Relaxed structures: Al2InGaSe2S2

The Ga and In atoms of Al2InGaSe2S2 were arranged in different patterns on the sites that they share. All patterns used one cell of 24 atoms with 6 of these sites, and the atoms and the lattice relaxed.

Al2InGaSe2S2 (Cm), Cm order with 0% unlike pairs, relaxed in HSE06+D3 (VASP):
{"group": "Cm", "cell": {"a": 10.285, "b": 3.749, "c": 11.208, "beta": 106.6}, "sites": [["Al", "2a", 0.3674, 0.5, 0.5276], ["Al", "2a", 0.3841, 0.5, 0.0183], ["Ga", "2a", 0.113, 0, 0.9712], ["In", "2a", 0.0943, 0, 0.465], ["S", "2a", 0.1785, 0.5, 0.8682], ["S", "2a", 0.1831, 0.5, 0.358], ["Se", "2a", 0.3369, 0, 0.652], ["Se", "2a", 0.3426, 0, 0.1396]]}

Al2InGaSe2S2 (Cm), Cm order with 0% unlike pairs, relaxed in rev-vdW-DF2 (VASP) (doubtful: it relaxed to a cell whose proportions differ from the given one's by over 8%):
{"group": "Cm", "cell": {"a": 10.631, "b": 3.791, "c": 9.99, "beta": 108.46}, "sites": [["Al", "2a", 0.3694, 0.5, 0.53], ["Al", "2a", 0.3838, 0.5, 0.0141], ["Ga", "2a", 0.1108, 0, 0.9699], ["In", "2a", 0.0936, 0, 0.4666], ["S", "2a", 0.1726, 0.5, 0.8509], ["S", "2a", 0.1792, 0.5, 0.3427], ["Se", "2a", 0.3433, 0, 0.6721], ["Se", "2a", 0.3473, 0, 0.1536]]}

Al2InGaSe2S2 (Cm), Cm order with 0% unlike pairs, relaxed in r2SCAN+D3(BJ) (VASP) (doubtful: it relaxed to a cell whose proportions differ from the given one's by over 8%):
{"group": "Cm", "cell": {"a": 10.411, "b": 3.753, "c": 10.477, "beta": 107.66}, "sites": [["Al", "2a", 0.3684, 0.5, 0.5296], ["Al", "2a", 0.3845, 0.5, 0.0172], ["Ga", "2a", 0.1116, 0, 0.97], ["In", "2a", 0.0928, 0, 0.4643], ["S", "2a", 0.1755, 0.5, 0.8595], ["S", "2a", 0.1813, 0.5, 0.3495], ["Se", "2a", 0.3404, 0, 0.6626], ["Se", "2a", 0.3455, 0, 0.1473]]}

Al2InGaSe2S2 (P1), relaxed in rev-vdW-DF2 (VASP) (doubtful: it relaxed to a cell whose proportions differ from the given one's by over 8%):
24
Lattice="-5.295 -5.6843 0.008 -5.2929 5.6823 0.0134 3.1523 -0.0041 -9.6573" pbc="T T T"
In -3.308 -1.887 -9.36
Ga 1.915 0.044 -9.351
Ga -3.378 1.874 -9.344
S 0.917 -1.89 -8.266
S -4.504 0.104 -8.165
S 0.777 1.816 -8.183
Se -1.624 -3.83 -6.38
Se -1.435 -0.027 -6.427
Se -1.6 3.805 -6.387
Al -2.257 -1.878 -5.082
Al -2.239 1.845 -5.09
Al -7.718 -0.02 -4.991
In -4.85 -1.87 -4.513
Ga 0.371 -0.026 -4.516
In -4.85 1.841 -4.504
S -0.743 -1.821 -3.382
S -0.719 1.791 -3.382
S -6.174 -0.026 -3.28
Se -3.093 -3.802 -1.533
Se -3.107 0.049 -1.53
Se -3.285 3.797 -1.475
Al -3.835 -1.879 -0.242
Al -9.296 0.051 -0.142
Al -4.015 1.87 -0.149

Al2InGaSe2S2 (P1), relaxed in r2SCAN+D3(BJ) (VASP):
24
Lattice="-5.189 -5.6316 0.0278 -5.1877 5.6304 0.033 3.1243 -0.0039 -10.1552" pbc="T T T"
In -3.216 -1.863 -9.796
Ga 1.907 0.052 -9.829
Ga -3.284 1.861 -9.802
S 0.942 -1.863 -8.763
S 0.783 1.795 -8.674
S -4.396 0.117 -8.634
Se -1.374 -0.031 -6.668
Se -1.573 -3.798 -6.618
Se -1.551 3.761 -6.62
Al -2.183 -1.862 -5.335
Al -2.169 1.817 -5.342
Al -7.543 -0.025 -5.227
In -4.74 -1.856 -4.702
Ga 0.379 -0.031 -4.747
In -4.739 1.814 -4.697
S -0.705 -1.807 -3.624
S -0.687 1.762 -3.622
S -6.053 -0.028 -3.495
Se -3.026 -3.759 -1.525
Se -3.036 0.052 -1.527
Se -3.224 3.77 -1.463
Al -3.749 -1.855 -0.249
Al -3.931 1.854 -0.162
Al -9.109 0.062 -0.133

Al2InGaSe2S2 (Cm), Cm order with 67% unlike pairs, relaxed in HSE06+D3 (VASP):
{"group": "Cm", "cell": {"a": 10.281, "b": 11.252, "c": 11.222, "beta": 106.56}, "sites": [["Al", "2a", 0.3682, 0.5, 0.5256], ["Al", "2a", 0.3832, 0.5, 0.0196], ["Al", "4b", 0.3678, 0.1631, 0.0267], ["Al", "4b", 0.3838, 0.1707, 0.5189], ["Ga", "2a", 0.1051, 0, 0.9689], ["Ga", "4b", 0.1094, 0.33, 0.4705], ["In", "2a", 0.103, 0, 0.4679], ["In", "4b", 0.0989, 0.3374, 0.967], ["S", "2a", 0.1694, 0.5, 0.3704], ["S", "2a", 0.1913, 0.5, 0.8562], ["S", "4b", 0.1758, 0.1583, 0.8643], ["S", "4b", 0.1845, 0.1761, 0.3623], ["Se", "2a", 0.326, 0, 0.1501], ["Se", "2a", 0.3532, 0, 0.6398], ["Se", "4b", 0.3347, 0.3306, 0.6449], ["Se", "4b", 0.3455, 0.3358, 0.146]]}

Al2InGaSe2S2 (Cm), Cm order with 67% unlike pairs, relaxed in rev-vdW-DF2 (VASP) (doubtful: it relaxed to a cell whose proportions differ from the given one's by over 8%):
{"group": "Cm", "cell": {"a": 10.605, "b": 11.374, "c": 10.071, "beta": 108.29}, "sites": [["Al", "2a", 0.3686, 0.5, 0.5263], ["Al", "2a", 0.3846, 0.5, 0.018], ["Al", "4b", 0.3689, 0.1639, 0.0277], ["Al", "4b", 0.3842, 0.17, 0.5159], ["Ga", "2a", 0.1043, 0, 0.9681], ["Ga", "4b", 0.1077, 0.3299, 0.4691], ["In", "2a", 0.1011, 0, 0.47], ["In", "4b", 0.0976, 0.3373, 0.9685], ["S", "2a", 0.1662, 0.5, 0.3549], ["S", "2a", 0.1857, 0.5, 0.841], ["S", "4b", 0.1723, 0.1584, 0.8492], ["S", "4b", 0.1788, 0.1757, 0.3464], ["Se", "2a", 0.3325, 0, 0.1677], ["Se", "2a", 0.3575, 0, 0.6542], ["Se", "4b", 0.3399, 0.3294, 0.6604], ["Se", "4b", 0.3504, 0.3368, 0.1627]]}

Al2InGaSe2S2 (Cm), Cm order with 67% unlike pairs, relaxed in r2SCAN+D3(BJ) (VASP):
{"group": "Cm", "cell": {"a": 10.391, "b": 11.263, "c": 10.538, "beta": 107.52}, "sites": [["Al", "2a", 0.3684, 0.5, 0.5268], ["Al", "2a", 0.3844, 0.5, 0.0197], ["Al", "4b", 0.3683, 0.1635, 0.0282], ["Al", "4b", 0.3845, 0.1704, 0.5181], ["Ga", "2a", 0.1043, 0, 0.968], ["Ga", "4b", 0.1081, 0.3299, 0.4687], ["In", "2a", 0.1012, 0, 0.4677], ["In", "4b", 0.0972, 0.3374, 0.9667], ["S", "2a", 0.1677, 0.5, 0.3622], ["S", "2a", 0.1888, 0.5, 0.8484], ["S", "4b", 0.174, 0.1582, 0.8565], ["S", "4b", 0.1818, 0.176, 0.354], ["Se", "2a", 0.3295, 0, 0.1596], ["Se", "2a", 0.3561, 0, 0.6474], ["Se", "4b", 0.3375, 0.3299, 0.653], ["Se", "4b", 0.3484, 0.3364, 0.155]]}
